Relaxed structures: SrMnCoP2

In SrMnCoP2, every Sr atom was replaced by Ca, Ba, La or Eu. Each began in the structure of SrMnCoP2, and the atoms and the lattice relaxed within its symmetry.

CaMnCoP2 (I-4m2), relaxed in r2SCAN:
{"group": "I-4m2", "cell": {"a": 3.803, "c": 10.108}, "sites": [["Ca", "2a", 0, 0, 0], ["Co", "2c", 0, 0.5, 0.25], ["Mn", "2d", 0, 0.5, 0.75], ["P", "4e", 0, 0, 0.3577]]}

CaMnCoP2 (I-4m2), relaxed in HSE06:
{"group": "I-4m2", "cell": {"a": 3.806, "c": 9.81}, "sites": [["Ca", "2a", 0, 0, 0], ["Co", "2c", 0, 0.5, 0.25], ["Mn", "2d", 0, 0.5, 0.75], ["P", "4e", 0, 0, 0.3577]]}

BaMnCoP2 (I-4m2), relaxed in PBEsol:
{"group": "I-4m2", "cell": {"a": 3.779, "c": 12.146}, "sites": [["Ba", "2a", 0, 0, 0], ["Co", "2c", 0, 0.5, 0.25], ["Mn", "2d", 0, 0.5, 0.75], ["P", "4e", 0, 0, 0.3414]]}

BaMnCoP2 (I-4m2), relaxed in HSE06:
{"group": "I-4m2", "cell": {"a": 3.812, "c": 12.094}, "sites": [["Ba", "2a", 0, 0, 0], ["Co", "2c", 0, 0.5, 0.25], ["Mn", "2d", 0, 0.5, 0.75], ["P", "4e", 0, 0, 0.3361]]}

LaMnCoP2 (I-4m2), relaxed in r2SCAN:
{"group": "I-4m2", "cell": {"a": 3.8, "c": 11.076}, "sites": [["Co", "2c", 0, 0.5, 0.25], ["La", "2a", 0, 0, 0], ["Mn", "2d", 0, 0.5, 0.75], ["P", "4e", 0, 0, 0.3492]]}

LaMnCoP2 (I-4m2), relaxed in HSE06:
{"group": "I-4m2", "cell": {"a": 3.816, "c": 10.662}, "sites": [["Co", "2c", 0, 0.5, 0.25], ["La", "2a", 0, 0, 0], ["Mn", "2d", 0, 0.5, 0.75], ["P", "4e", 0, 0, 0.349]]}

LaMnCoP2 (I-4m2), held on the lattice of SrMnCoP2, relaxed in PBEsol:
{"group": "I-4m2", "cell": {"a": 3.78, "c": 11.193}, "sites": [["Co", "2c", 0, 0.5, 0.25], ["La", "2a", 0, 0, 0], ["Mn", "2d", 0, 0.5, 0.75], ["P", "4e", 0, 0, 0.3504]]}

LaMnCoP2 (I-4m2), held on the lattice of SrMnCoP2, relaxed in r2SCAN:
{"group": "I-4m2", "cell": {"a": 3.791, "c": 11.503}, "sites": [["Co", "2c", 0, 0.5, 0.25], ["La", "2a", 0, 0, 0], ["Mn", "2d", 0, 0.5, 0.75], ["P", "4e", 0, 0, 0.3473]]}

LaMnCoP2 (I-4m2), held on the lattice of SrMnCoP2, relaxed in HSE06:
{"group": "I-4m2", "cell": {"a": 3.805, "c": 11.181}, "sites": [["Co", "2c", 0, 0.5, 0.25], ["La", "2a", 0, 0, 0], ["Mn", "2d", 0, 0.5, 0.75], ["P", "4e", 0, 0, 0.3458]]}
